Ag2Cr3Se5STe (P31m)

Ag2Cr3Se5STe was modelled from Ag2Cr3S6Te (P-62m; itself made from Ag2V3S6Te by substitution) by replacing 83.3% of the S by Se in an ordered pattern.

PBEsol: plane-wave DFT (GPAW), gave the structure
MACE-MPA-0: machine-learned potential, relaxed for itself
r2SCAN: meta-GGA DFT (VASP), at the PBEsol geometry

Computing times, on virtual CPUs of a shared server
Method | k-points | One run
PBEsol (GPAW) | 7×7×4 | 2.5 min on 8 CPUs
r2SCAN (VASP) | 7×7×4 | not given
MACE-MPA-0 | n/a | under 1 s on 1 CPU
One run is the wall time to compute the 12-atom cell from scratch, at fixed geometry with those k-points, plus any analysis of its bands, orbitals and charges, which differs between methods.

A machine-learned potential finds that this structure, once disturbed, distorts and gains at least 7 meV per atom. The density of states is a broadened average over interpolated bands, and can be 20% or more from the value at the Fermi level itself. The orbitals' densities at the program's own Fermi level add up to more than the PBEsol density of states. Two such values in three are over 10% too low, and some by half. The formation energy's elemental references include the S8 molecule. The spins were started parallel, and another order may lie lower.

Method | Formation energy (eV/atom) | Spin moment per atom (μB) | Volume per atom (Å³) | Density of states within 0.4 eV of E_F (states/eV per atom)
PBEsol | n/a | 0.14 | 18.60 | 0.54
MACE-MPA-0 | −0.310 | n/a | 19.71 | n/a
r2SCAN | n/a | 0.17 | n/a | 0.43

It has no band gap in PBEsol, and the states at the Fermi level are mainly Cr d.

At 0 K, MACE-MPA-0 finds it unstable, with imaginary vibration at the zone centre (down to 39i cm⁻¹).

data_Ag2Cr3Se5STe
_symmetry_space_group_name_H-M 'P31m'
_symmetry_Int_Tables_number 157
_cell_length_a 5.551
_cell_length_b 5.551
_cell_length_c 8.364
_cell_angle_alpha 90
_cell_angle_beta 90
_cell_angle_gamma 120
loop_
_atom_site_label
_atom_site_fract_x
_atom_site_fract_y
_atom_site_fract_z
Se1 0.3333 0.6667 0.18
Se2 0.3333 0.6667 0.8128
Se3 0 0 0.1763
S1 0 0 0.8413
Cr1 0 0.3336 0.996
Ag1 0.3333 0.6667 0.497
Te1 0 0 0.5149